CoNiCu (Imm2)

The starting structure is that of Co (Fm-3m), with 1/3 of the Co replaced by Ni and 1/3 of the Co replaced by Cu in one ordered arrangement.

Structure relaxed by PBEsol in the program GPAW. Relaxed separately: the machine-learned potential PET-OMat-S.

Computing times, on virtual CPUs of a shared server
Method | k-points | One run
PBEsol (GPAW) | 16×16×16 | 8.5 min on 8 CPUs
PET-OMat-S | n/a | under 1 s on 1 CPU
One run is the wall time to compute the 3-atom cell from scratch, at fixed geometry with those k-points, plus any analysis of its bands, orbitals and charges, which differs between methods.

The density of states is a broadened average over interpolated bands, and can be 20% or more from the value at the Fermi level itself. The Fermi velocity is from interpolated bands, which at times puts it 10 to 20% too low. Bulk CoNiCu was computed with parallel spins. At its relaxed geometry under PBEsol, one antiparallel start ends about 40 meV per magnetic atom higher, and no other order was tried.

The crystal is orthorhombic (Imm2). Its primitive cell in extended XYZ format, in Å:
3
Lattice="-2.4683 0 0 0 3.5252 0 1.2342 -1.7626 -3.7133" pbc="T T T"
Co 0 0 -2.456
Ni -1.234 1.763 -1.258
Cu -1.234 1.763 -3.713

Property | PBEsol | PET-OMat-S
Formation energy (eV/atom) | 0.092 | 0.086
Spin moment per atom (μB) | 0.77 | n/a
Volume per atom (Å³) | 10.77 | 11.13
Bulk modulus (GPa) | n/a | 180
Density of states at E_F (states/eV per atom) | 1.16 | n/a
Mean Fermi velocity (10⁵ m/s) | 2.4 | n/a

It has no band gap in PBEsol, and the states at the Fermi level are mainly Co d and Ni d.

At 0 K, PET-OMat-S finds no imaginary vibration in a supercell of 48 atoms. In PBEsol it is unstable against its elements.